Relaxed structures: SnSeTe

Biaxial strain was applied to SnSeTe in the (0001) plane. Positive strain is tensile. The atoms and the rest of the lattice relaxed, so that the only stress is the imposed one.

SnSeTe (P-3m1), relaxed in rVV10 (our DFT code):
{"group": "P-3m1", "cell": {"a": 4.246, "c": 11.248}, "sites": [["Se", "2d", "1/3", "2/3", 0.6412], ["Sn", "1a", 0, 0, 0], ["Sn", "1b", 0, 0, 0.5], ["Te", "2d", "1/3", "2/3", 0.1612]]}

SnSeTe (P-3m1), relaxed in LDA (GPAW):
{"group": "P-3m1", "cell": {"a": 4.064, "c": 10.967}, "sites": [["Se", "2d", "1/3", "2/3", 0.6415], ["Sn", "1a", 0, 0, 0], ["Sn", "1b", 0, 0, 0.5], ["Te", "2d", "1/3", "2/3", 0.162]]}

SnSeTe (P-3m1), -3% biaxial strain in the (0001) plane, relaxed in rVV10 (our DFT code):
{"group": "P-3m1", "cell": {"a": 4.119, "c": 12.068}, "sites": [["Se", "2d", "1/3", "2/3", 0.6313], ["Sn", "1a", 0, 0, 0], ["Sn", "1b", 0, 0, 0.5], ["Te", "2d", "1/3", "2/3", 0.153]]}

SnSeTe (P-3m1), -3% biaxial strain in the (0001) plane, relaxed in LDA (GPAW):
{"group": "P-3m1", "cell": {"a": 3.942, "c": 11.695}, "sites": [["Se", "2d", "1/3", "2/3", 0.6343], ["Sn", "1a", 0, 0, 0], ["Sn", "1b", 0, 0, 0.5], ["Te", "2d", "1/3", "2/3", 0.1567]]}

SnSeTe (P-3m1), -1.5% biaxial strain in the (0001) plane, relaxed in rVV10 (our DFT code):
{"group": "P-3m1", "cell": {"a": 4.183, "c": 11.53}, "sites": [["Se", "2d", "1/3", "2/3", 0.6385], ["Sn", "1a", 0, 0, 0], ["Sn", "1b", 0, 0, 0.5], ["Te", "2d", "1/3", "2/3", 0.159]]}

SnSeTe (P-3m1), -1.5% biaxial strain in the (0001) plane, relaxed in LDA (GPAW):
{"group": "P-3m1", "cell": {"a": 4.003, "c": 11.265}, "sites": [["Se", "2d", "1/3", "2/3", 0.639], ["Sn", "1a", 0, 0, 0], ["Sn", "1b", 0, 0, 0.5], ["Te", "2d", "1/3", "2/3", 0.1602]]}

SnSeTe (P-3m1), +1.5% biaxial strain in the (0001) plane, relaxed in rVV10 (our DFT code):
{"group": "P-3m1", "cell": {"a": 4.31, "c": 11.001}, "sites": [["Se", "2d", "1/3", "2/3", 0.6428], ["Sn", "1a", 0, 0, 0], ["Sn", "1b", 0, 0, 0.5], ["Te", "2d", "1/3", "2/3", 0.1624]]}

SnSeTe (P-3m1), +1.5% biaxial strain in the (0001) plane, relaxed in LDA (GPAW):
{"group": "P-3m1", "cell": {"a": 4.125, "c": 10.709}, "sites": [["Se", "2d", "1/3", "2/3", 0.6433], ["Sn", "1a", 0, 0, 0], ["Sn", "1b", 0, 0, 0.5], ["Te", "2d", "1/3", "2/3", 0.1635]]}

SnSeTe (P-3m1), +3% biaxial strain in the (0001) plane, relaxed in rVV10 (our DFT code):
{"group": "P-3m1", "cell": {"a": 4.374, "c": 10.758}, "sites": [["Se", "2d", "1/3", "2/3", 0.6442], ["Sn", "1a", 0, 0, 0], ["Sn", "1b", 0, 0, 0.5], ["Te", "2d", "1/3", "2/3", 0.1634]]}

SnSeTe (P-3m1), +3% biaxial strain in the (0001) plane, relaxed in LDA (GPAW):
{"group": "P-3m1", "cell": {"a": 4.186, "c": 10.455}, "sites": [["Se", "2d", "1/3", "2/3", 0.6446], ["Sn", "1a", 0, 0, 0], ["Sn", "1b", 0, 0, 0.5], ["Te", "2d", "1/3", "2/3", 0.1647]]}

SnSeTe (P-3m1), +3% biaxial strain in the (0001) plane, other dimensions held, relaxed in rVV10 (our DFT code):
{"group": "P-3m1", "cell": {"a": 4.374, "c": 11.241}, "sites": [["Se", "2d", "1/3", "2/3", 0.6409], ["Sn", "1a", 0, 0, 0], ["Sn", "1b", 0, 0, 0.5], ["Te", "2d", "1/3", "2/3", 0.1605]]}

SnSeTe (P-3m1), +3% biaxial strain in the (0001) plane, other dimensions held, relaxed in LDA (GPAW):
{"group": "P-3m1", "cell": {"a": 4.186, "c": 10.966}, "sites": [["Se", "2d", "1/3", "2/3", 0.6406], ["Sn", "1a", 0, 0, 0], ["Sn", "1b", 0, 0, 0.5], ["Te", "2d", "1/3", "2/3", 0.1609]]}
